Relaxed structures: Al3N2P

Shear strain was applied to Al3N2P between [0001] and [11-20]. The strain is the decrease of the right angle between them, in hundredths of a radian. Indices refer to the conventional cell of the ordered crystal (P3m1). Only the atoms relaxed in the strained cells.

Al3N2P (P3m1), relaxed in r2SCAN-L (VASP):
{"group": "P3m1", "cell": {"a": 3.327, "c": 16.492}, "sites": [["Al", "1a", 0, 0, 0.1786], ["Al", "1a", 0, 0, 0.4699], ["Al", "1a", 0, 0, 0.8247], ["Al", "1c", "2/3", "1/3", 0.0323], ["Al", "1c", "2/3", "1/3", 0.3243], ["Al", "1c", "2/3", "1/3", 0.6783], ["N", "1a", 0, 0, 0.293], ["N", "1c", "2/3", "1/3", 0.1476], ["N", "1c", "2/3", "1/3", 0.4388], ["N", "1c", "2/3", "1/3", 0.7934], ["P", "1a", 0, 0, 0.6123], ["P", "1a", 0, 0, 0.9668]]}

Al3N2P (P3m1), relaxed in HSE06 (our DFT code):
{"group": "P3m1", "cell": {"a": 3.332, "c": 16.489}, "sites": [["Al", "1a", 0, 0, 0.179], ["Al", "1a", 0, 0, 0.4687], ["Al", "1a", 0, 0, 0.8242], ["Al", "1c", "2/3", "1/3", 0.0332], ["Al", "1c", "2/3", "1/3", 0.3239], ["Al", "1c", "2/3", "1/3", 0.6783], ["N", "1a", 0, 0, 0.2932], ["N", "1c", "2/3", "1/3", 0.1485], ["N", "1c", "2/3", "1/3", 0.4382], ["N", "1c", "2/3", "1/3", 0.7935], ["P", "1a", 0, 0, 0.612], ["P", "1a", 0, 0, 0.9672]]}

Al3N2P (P3m1), relaxed in HISS (our DFT code):
{"group": "P3m1", "cell": {"a": 3.319, "c": 16.425}, "sites": [["Al", "1a", 0, 0, 0.1791], ["Al", "1a", 0, 0, 0.4691], ["Al", "1a", 0, 0, 0.8242], ["Al", "1c", "2/3", "1/3", 0.0331], ["Al", "1c", "2/3", "1/3", 0.3241], ["Al", "1c", "2/3", "1/3", 0.6781], ["N", "1a", 0, 0, 0.2931], ["N", "1c", "2/3", "1/3", 0.1482], ["N", "1c", "2/3", "1/3", 0.4382], ["N", "1c", "2/3", "1/3", 0.7933], ["P", "1a", 0, 0, 0.6123], ["P", "1a", 0, 0, 0.9673]]}

Al3N2P (P3m1), +1.5% shear strain between [0001] and [11-20], relaxed in r2SCAN (our DFT code):
12
Lattice="0.0124 1.6677 -2.8885 0.0124 1.6677 2.8885 16.5164 0.1245 0" pbc="T T T"
Al 0.557 1.689 -0.962
N 2.46 1.695 -0.963
Al 5.363 1.698 -0.963
N 7.251 1.701 -0.964
Al 11.217 1.755 -0.963
N 13.117 1.76 -0.963
Al 2.954 0.027 0
P 10.109 0.092 0
P 15.975 0.151 0.001
N 4.866 3.366 0
Al 7.771 3.368 -0.001
Al 13.644 3.427 0

Al3N2P (P3m1), +1.5% shear strain between [0001] and [11-20], relaxed in PBEsol (our DFT code):
12
Lattice="0.0125 1.6641 -2.8824 0.0125 1.6641 2.8824 16.5707 0.1242 0" pbc="T T T"
Al 0.579 1.688 -0.96
N 2.485 1.693 -0.961
Al 5.373 1.693 -0.961
N 7.27 1.694 -0.962
Al 11.264 1.752 -0.96
N 13.166 1.756 -0.961
Al 2.967 0.028 0
P 10.122 0.094 0.001
P 16.023 0.154 0.001
N 4.888 3.358 0
Al 7.775 3.356 -0.001
Al 13.686 3.418 0

Al3N2P (P3m1), +1.5% shear strain between [0001] and [11-20], relaxed in r2SCAN-L (VASP):
12
Lattice="0.0124 1.6636 -2.8814 0.0124 1.6636 2.8814 16.4931 0.1242 0" pbc="T T T"
Al 0.546 1.686 -0.962
N 2.448 1.689 -0.961
Al 5.361 1.688 -0.967
N 7.249 1.694 -0.967
Al 11.199 1.755 -0.953
N 13.098 1.761 -0.954
Al 2.947 0.024 -0.001
P 10.098 0.097 0.008
P 15.945 0.152 0
N 4.859 3.353 -0.005
Al 7.774 3.356 -0.007
Al 13.625 3.423 0.006

Al3N2P (P3m1), +1.5% shear strain between [0001] and [11-20], relaxed in HSE06 (our DFT code):
12
Lattice="0.0124 1.6658 -2.8852 0.0124 1.6658 2.8852 16.4839 0.1244 0" pbc="T T T"
Al 0.559 1.689 -0.961
N 2.46 1.693 -0.962
Al 5.352 1.695 -0.962
N 7.236 1.698 -0.962
Al 11.193 1.754 -0.961
N 13.093 1.758 -0.962
Al 2.951 0.027 0
P 10.089 0.093 0
P 15.943 0.153 0.001
N 4.858 3.361 0
Al 7.753 3.362 -0.001
Al 13.61 3.422 0

Al3N2P (P3m1), +1.5% shear strain between [0001] and [11-20], relaxed in HISS (our DFT code):
12
Lattice="0.0124 1.6595 -2.8743 0.0124 1.6595 2.8743 16.424 0.1239 0" pbc="T T T"
Al 0.555 1.681 -0.958
N 2.446 1.687 -0.958
Al 5.335 1.69 -0.958
N 7.209 1.693 -0.959
Al 11.149 1.746 -0.958
N 13.041 1.752 -0.958
Al 2.942 0.027 0
P 10.057 0.092 0
P 15.887 0.151 0.001
N 4.839 3.349 0
Al 7.73 3.351 -0.001
Al 13.561 3.41 0

Al3N2P (P3m1), +3% shear strain between [0001] and [11-20], relaxed in r2SCAN (our DFT code):
12
Lattice="0.0249 1.6677 -2.8885 0.0249 1.6677 2.8885 16.5164 0.249 0" pbc="T T T"
Al 0.569 1.711 -0.96
N 2.472 1.723 -0.963
Al 5.375 1.728 -0.964
N 7.264 1.734 -0.966
Al 11.229 1.843 -0.962
N 13.13 1.853 -0.964
Al 2.954 0.054 0
P 10.108 0.185 0.002
P 15.974 0.302 0.003
N 4.891 3.396 -0.001
Al 7.797 3.4 -0.002
Al 13.669 3.518 0

Al3N2P (P3m1), +3% shear strain between [0001] and [11-20], relaxed in PBEsol (our DFT code):
12
Lattice="0.025 1.6641 -2.8824 0.025 1.6641 2.8824 16.5707 0.2485 0" pbc="T T T"
Al 0.591 1.715 -0.958
N 2.497 1.722 -0.96
Al 5.385 1.721 -0.962
N 7.283 1.724 -0.964
Al 11.276 1.841 -0.959
N 13.179 1.846 -0.962
Al 2.967 0.055 0
P 10.122 0.188 0.002
P 16.022 0.311 0.004
N 4.913 3.387 -0.001
Al 7.801 3.384 -0.003
Al 13.712 3.506 -0.001

Al3N2P (P3m1), +3% shear strain between [0001] and [11-20], relaxed in r2SCAN-L (VASP):
12
Lattice="0.0249 1.6636 -2.8814 0.0249 1.6636 2.8814 16.4931 0.2484 0" pbc="T T T"
Al 0.558 1.703 -0.961
N 2.46 1.715 -0.959
Al 5.374 1.722 -0.966
N 7.262 1.736 -0.967
Al 11.211 1.839 -0.953
N 13.11 1.85 -0.959
Al 2.946 0.05 0.001
P 10.097 0.186 0.009
P 15.945 0.298 0.001
N 4.883 3.386 -0.003
Al 7.8 3.399 -0.007
Al 13.652 3.51 0.001

Al3N2P (P3m1), +3% shear strain between [0001] and [11-20], relaxed in HSE06 (our DFT code):
12
Lattice="0.0248 1.6658 -2.8852 0.0248 1.6658 2.8852 16.4839 0.2487 0" pbc="T T T"
Al 0.572 1.712 -0.959
N 2.473 1.721 -0.962
Al 5.364 1.724 -0.963
N 7.248 1.729 -0.965
Al 11.205 1.842 -0.961
N 13.106 1.85 -0.963
Al 2.951 0.054 0
P 10.088 0.187 0.002
P 15.943 0.306 0.004
N 4.884 3.391 -0.001
Al 7.777 3.392 -0.002
Al 13.636 3.512 -0.001

Al3N2P (P3m1), +3% shear strain between [0001] and [11-20], relaxed in HISS (our DFT code):
12
Lattice="0.0248 1.6595 -2.8743 0.0248 1.6595 2.8743 16.424 0.2478 0" pbc="T T T"
Al 0.568 1.703 -0.956
N 2.458 1.714 -0.958
Al 5.348 1.719 -0.96
N 7.221 1.725 -0.961
Al 11.161 1.834 -0.957
N 13.053 1.844 -0.959
Al 2.942 0.054 0
P 10.056 0.184 0.002
P 15.887 0.301 0.003
N 4.863 3.379 -0.001
Al 7.756 3.383 -0.002
Al 13.586 3.501 0

Al3N2P (P3m1), +4.5% shear strain between [0001] and [11-20], relaxed in r2SCAN (our DFT code):
12
Lattice="0.0373 1.6677 -2.8885 0.0373 1.6677 2.8885 16.5164 0.3735 0" pbc="T T T"
Al 0.581 1.733 -0.957
N 2.484 1.75 -0.962
Al 5.388 1.758 -0.966
N 7.276 1.767 -0.969
Al 11.241 1.929 -0.961
N 13.142 1.945 -0.966
Al 2.954 0.082 0.001
P 10.108 0.276 0.003
P 15.973 0.454 0.008
N 4.916 3.426 -0.002
Al 7.823 3.432 -0.004
Al 13.695 3.609 -0.002

Al3N2P (P3m1), +4.5% shear strain between [0001] and [11-20], relaxed in PBEsol (our DFT code):
12
Lattice="0.0375 1.6641 -2.8824 0.0375 1.6641 2.8824 16.5707 0.3727 0" pbc="T T T"
Al 0.602 1.742 -0.953
N 2.509 1.751 -0.96
Al 5.398 1.75 -0.964
N 7.296 1.754 -0.967
Al 11.289 1.928 -0.959
N 13.191 1.936 -0.965
Al 2.967 0.084 0.001
P 10.121 0.281 0.003
P 16.02 0.468 0.009
N 4.938 3.417 -0.002
Al 7.828 3.412 -0.005
Al 13.739 3.594 -0.003

Al3N2P (P3m1), +4.5% shear strain between [0001] and [11-20], relaxed in r2SCAN-L (VASP):
12
Lattice="0.0373 1.6636 -2.8814 0.0373 1.6636 2.8814 16.4931 0.3726 0" pbc="T T T"
Al 0.57 1.725 -0.961
N 2.473 1.745 -0.959
Al 5.387 1.753 -0.964
N 7.275 1.764 -0.962
Al 11.223 1.928 -0.957
N 13.122 1.943 -0.965
Al 2.947 0.079 0.003
P 10.096 0.279 0.006
P 15.943 0.449 0.001
N 4.909 3.417 -0.001
Al 7.826 3.423 0.001
Al 13.677 3.603 -0.005

Al3N2P (P3m1), +4.5% shear strain between [0001] and [11-20], relaxed in HSE06 (our DFT code):
12
Lattice="0.0373 1.6658 -2.8852 0.0373 1.6658 2.8852 16.4839 0.3731 0" pbc="T T T"
Al 0.584 1.736 -0.955
N 2.485 1.749 -0.961
Al 5.376 1.754 -0.965
N 7.261 1.761 -0.968
Al 11.218 1.93 -0.959
N 13.118 1.941 -0.965
Al 2.951 0.082 0.001
P 10.087 0.28 0.004
P 15.942 0.46 0.008
N 4.908 3.421 -0.002
Al 7.803 3.422 -0.005
Al 13.662 3.603 -0.001

Al3N2P (P3m1), +4.5% shear strain between [0001] and [11-20], relaxed in HISS (our DFT code):
12
Lattice="0.0371 1.6595 -2.8743 0.0371 1.6595 2.8743 16.424 0.3717 0" pbc="T T T"
Al 0.58 1.725 -0.953
N 2.47 1.742 -0.958
Al 5.36 1.749 -0.961
N 7.234 1.758 -0.964
Al 11.174 1.92 -0.956
N 13.066 1.936 -0.961
Al 2.942 0.081 0.001
P 10.055 0.276 0.004
P 15.886 0.452 0.007
N 4.888 3.409 -0.002
Al 7.782 3.415 -0.005
Al 13.612 3.592 -0.001
